Relaxed structures: Pb3SnTe4

In Pb3SnTe4, every Te atom was replaced by S or Se. Each began in the structure of Pb3SnTe4, and the atoms and the lattice relaxed within its symmetry.

Pb3SnTe4 (P4/mmm), relaxed in LDA (GPAW):
{"group": "P4/mmm", "cell": {"a": 4.474, "c": 12.689}, "sites": [["Pb", "1a", 0, 0, 0], ["Pb", "2h", 0.5, 0.5, 0.2506], ["Sn", "1b", 0, 0, 0.5], ["Te", "1c", 0.5, 0.5, 0], ["Te", "1d", 0.5, 0.5, 0.5], ["Te", "2g", 0, 0, 0.2532]]}

Pb3SnTe4 (P4/mmm), relaxed in r2SCAN-L (VASP):
{"group": "P4/mmm", "cell": {"a": 4.601, "c": 13.044}, "sites": [["Pb", "1a", 0, 0, 0], ["Pb", "2h", 0.5, 0.5, 0.251], ["Sn", "1b", 0, 0, 0.5], ["Te", "1c", 0.5, 0.5, 0], ["Te", "1d", 0.5, 0.5, 0.5], ["Te", "2g", 0, 0, 0.2533]]}

Pb3SnS4 (P4/mmm), relaxed in LDA (GPAW):
{"group": "P4/mmm", "cell": {"a": 4.102, "c": 11.602}, "sites": [["Pb", "1a", 0, 0, 0], ["Pb", "2h", 0.5, 0.5, 0.2512], ["S", "1c", 0.5, 0.5, 0], ["S", "1d", 0.5, 0.5, 0.5], ["S", "2g", 0, 0, 0.2542], ["Sn", "1b", 0, 0, 0.5]]}

Pb3SnS4 (P4/mmm), relaxed in r2SCAN-L (VASP):
{"group": "P4/mmm", "cell": {"a": 4.204, "c": 11.89}, "sites": [["Pb", "1a", 0, 0, 0], ["Pb", "2h", 0.5, 0.5, 0.2517], ["S", "1c", 0.5, 0.5, 0], ["S", "1d", 0.5, 0.5, 0.5], ["S", "2g", 0, 0, 0.254], ["Sn", "1b", 0, 0, 0.5]]}

Pb3SnSe4 (P4/mmm), relaxed in LDA (GPAW):
{"group": "P4/mmm", "cell": {"a": 4.231, "c": 12.016}, "sites": [["Pb", "1a", 0, 0, 0], ["Pb", "2h", 0.5, 0.5, 0.2506], ["Se", "1c", 0.5, 0.5, 0], ["Se", "1d", 0.5, 0.5, 0.5], ["Se", "2g", 0, 0, 0.2538], ["Sn", "1b", 0, 0, 0.5]]}

Pb3SnSe4 (P4/mmm), relaxed in r2SCAN-L (VASP):
{"group": "P4/mmm", "cell": {"a": 4.352, "c": 12.347}, "sites": [["Pb", "1a", 0, 0, 0], ["Pb", "2h", 0.5, 0.5, 0.2515], ["Se", "1c", 0.5, 0.5, 0], ["Se", "1d", 0.5, 0.5, 0.5], ["Se", "2g", 0, 0, 0.2536], ["Sn", "1b", 0, 0, 0.5]]}
